Relaxed structures: In2Ga3AlAs6

Biaxial strain was applied to In2Ga3AlAs6 in the (001) plane. Positive strain is tensile. Indices refer to the conventional cell of the ordered crystal (Cm). The atoms and the rest of the lattice relaxed, so that the only stress is the imposed one.

In2Ga3AlAs6 (started in P1), relaxed in PBEsol (VASP) (doubtful: it relaxed to a cell whose proportions differ from the given one's by over 8%):
{"group": "Cm", "cell": {"a": 21.265, "b": 4.092, "c": 6.738, "beta": 90.04}, "sites": [["Al", "2a", 0.4449, 0, 0.9988], ["As", "2a", 0.0552, 0.5, 0.8914], ["As", "2a", 0.1168, 0, 0.3633], ["As", "2a", 0.2167, 0, 0.8638], ["As", "2a", 0.2782, 0.5, 0.3916], ["As", "2a", 0.3949, 0.5, 0.8665], ["As", "2a", 0.4383, 0, 0.3666], ["Ga", "2a", 0.1104, 0, 0.9999], ["Ga", "2a", 0.2232, 0, 0.5007], ["Ga", "2a", 0.3882, 0.5, 0.5], ["In", "2a", 0.0548, 0.5, 0.5005], ["In", "2a", 0.2785, 0.5, 0.001]]}

In2Ga3AlAs6 (P1), -2.4% biaxial strain in the (001) plane, relaxed in r2SCAN (VASP):
12
Lattice="0.7555 -3.9237 0 0.0041 0.0007 6.8252 -10.5898 -0.0041 0.0004" pbc="T T T"
As -9.091 -1.753 0.751
As -2.143 -0.412 0.932
As -5.408 -3.077 0.954
Ga -5.281 -3.052 3.394
In -9.088 -1.749 3.378
Ga -2.277 -0.434 3.401
As -4.528 -0.872 4.162
As -0.877 -2.2 4.346
As -7.445 -3.468 4.372
Ga -7.571 -3.496 6.815
Al -0.753 -2.179 6.818
In -4.517 -0.871 6.789

In2Ga3AlAs6 (P1), -2.4% biaxial strain in the (001) plane, relaxed in PBEsol (VASP) (doubtful: it relaxed to a cell whose proportions differ from the given one's by over 8%):
12
Lattice="0.755 -3.9206 0 0.0041 0.0008 6.8172 -10.5699 -0.0017 0.0004" pbc="T T T"
As -9.07 -1.745 0.754
As -2.141 -0.412 0.935
As -5.393 -3.072 0.953
Ga -5.271 -3.048 3.39
In -9.072 -1.745 3.375
Ga -2.272 -0.438 3.396
As -4.521 -0.871 4.16
As -0.876 -2.202 4.335
As -7.434 -3.463 4.367
Ga -7.556 -3.487 6.807
Al -0.752 -2.178 6.807
In -4.506 -0.868 6.781

In2Ga3AlAs6 (P1), -1.2% biaxial strain in the (001) plane, relaxed in r2SCAN (VASP):
12
Lattice="0.7648 -3.972 -0.0001 0.0041 0.0009 6.7872 -10.72 -0.0041 0.0004" pbc="T T T"
Al -0.762 -2.206 0
As -9.203 -1.772 0.74
As -5.477 -3.114 0.938
As -2.169 -0.417 0.915
Ga -5.341 -3.088 3.382
In -9.199 -1.771 3.374
Ga -2.308 -0.444 3.389
As -4.583 -0.882 4.134
As -7.535 -3.51 4.335
As -0.888 -2.23 4.312
Ga -7.668 -3.536 6.783
In -4.574 -0.88 6.767

In2Ga3AlAs6 (P1), -1.2% biaxial strain in the (001) plane, relaxed in PBEsol (VASP) (doubtful: it relaxed to a cell whose proportions differ from the given one's by over 8%):
{"group": "Cm", "cell": {"a": 21.014, "b": 4.042, "c": 6.777, "beta": 90.03}, "sites": [["Al", "2a", 0.4447, 0, 0.0001], ["As", "2a", 0.0552, 0.5, 0.8904], ["As", "2a", 0.1168, 0, 0.3615], ["As", "2a", 0.2168, 0, 0.8621], ["As", "2a", 0.2782, 0.5, 0.3907], ["As", "2a", 0.395, 0.5, 0.8648], ["As", "2a", 0.4384, 0, 0.3654], ["Ga", "2a", 0.1105, 0, 0.0007], ["Ga", "2a", 0.223, 0, 0.5017], ["Ga", "2a", 0.3883, 0.5, 0.5009], ["In", "2a", 0.0549, 0.5, 0.5027], ["In", "2a", 0.2787, 0.5, 0.0031]]}

In2Ga3AlAs6 (P1), +1.2% biaxial strain in the (001) plane, relaxed in r2SCAN (VASP):
12
Lattice="0.7834 -4.0685 0 0.0044 0.0008 6.72 -10.9804 -0.0042 0.0001" pbc="T T T"
Ga -7.862 -3.622 0.004
Al -0.772 -2.259 0.016
In -4.692 -0.903 0.007
As -9.425 -1.813 0.722
As -5.611 -3.19 0.907
As -2.222 -0.428 0.886
Ga -5.468 -3.161 3.36
In -9.424 -1.813 3.367
Ga -2.368 -0.459 3.366
As -4.694 -0.903 4.082
As -7.718 -3.595 4.269
As -0.911 -2.287 4.256

In2Ga3AlAs6 (P1), +1.2% biaxial strain in the (001) plane, relaxed in PBEsol (VASP) (doubtful: it relaxed to a cell whose proportions differ from the given one's by over 8%):
12
Lattice="0.7828 -4.0652 0 0.0047 0.0009 6.702 -10.9598 -0.0018 -0.0003" pbc="T T T"
Ga -7.846 -3.62 0.006
Al -0.771 -2.257 0.016
In -4.683 -0.901 0.006
As -9.401 -1.811 0.722
As -5.596 -3.185 0.902
As -2.222 -0.428 0.884
Ga -5.456 -3.157 3.352
In -9.406 -1.811 3.361
Ga -2.363 -0.454 3.357
As -4.686 -0.901 4.071
As -0.91 -2.282 4.238
As -7.705 -3.592 4.256

In2Ga3AlAs6 (P1), +2.4% biaxial strain in the (001) plane, relaxed in r2SCAN (VASP):
12
Lattice="0.7927 -4.1167 0 0.0047 0.0009 6.6888 -11.1106 -0.0043 -0.0003" pbc="T T T"
Ga -7.958 -3.671 0.007
Al -0.779 -2.284 0.023
In -4.75 -0.915 0.018
As -9.537 -1.839 0.714
As -5.679 -3.228 0.892
As -2.249 -0.432 0.873
Ga -5.529 -3.199 3.347
In -9.534 -1.835 3.364
Ga -2.398 -0.458 3.355
As -4.748 -0.913 4.059
As -7.808 -3.638 4.238
As -0.922 -2.309 4.231

In2Ga3AlAs6 (P1), +2.4% biaxial strain in the (001) plane, relaxed in PBEsol (VASP) (doubtful: it relaxed to a cell whose proportions differ from the given one's by over 8%):
12
Lattice="0.7921 -4.1134 0 0.0047 0.0009 6.6675 -11.0898 -0.0018 -0.0003" pbc="T T T"
Ga -7.94 -3.662 0.01
Al -0.776 -2.282 0.024
In -4.74 -0.912 0.019
As -9.512 -1.832 0.712
As -5.663 -3.223 0.887
As -2.249 -0.433 0.869
Ga -5.519 -3.195 3.34
Ga -2.394 -0.46 3.346
In -9.518 -1.832 3.356
As -4.741 -0.912 4.045
As -7.797 -3.634 4.223
As -0.921 -2.31 4.21

In2Ga3AlAs6 (P1), +2.4% biaxial strain in the (001) plane, other dimensions held, relaxed in r2SCAN (VASP):
12
Lattice="0.7927 -4.1167 -0.0002 0.0038 0.0011 6.7505 -11.1106 -0.0043 0.0012" pbc="T T T"
Ga -7.956 -3.671 0.004
Al -0.781 -2.284 0.019
In -4.751 -0.915 0.013
As -9.537 -1.84 0.726
As -5.678 -3.228 0.906
As -2.251 -0.433 0.886
Ga -5.531 -3.199 3.375
In -9.532 -1.835 3.39
Ga -2.398 -0.457 3.384
As -4.749 -0.914 4.101
As -7.81 -3.639 4.284
As -0.92 -2.308 4.273

In2Ga3AlAs6 (P1), +2.4% biaxial strain in the (001) plane, other dimensions held, relaxed in PBEsol (VASP) (doubtful: it relaxed to a cell whose proportions differ from the given one's by over 8%):
12
Lattice="0.7921 -4.1134 0 0.0044 0.0008 6.737 -11.0898 -0.0018 0.0002" pbc="T T T"
Ga -7.937 -3.662 0.006
Al -0.777 -2.283 0.02
In -4.739 -0.912 0.012
As -9.511 -1.832 0.725
As -5.661 -3.223 0.902
As -2.25 -0.433 0.885
Ga -5.522 -3.195 3.371
In -9.517 -1.832 3.383
Ga -2.394 -0.46 3.378
As -4.743 -0.912 4.092
As -7.799 -3.634 4.274
As -0.919 -2.309 4.258
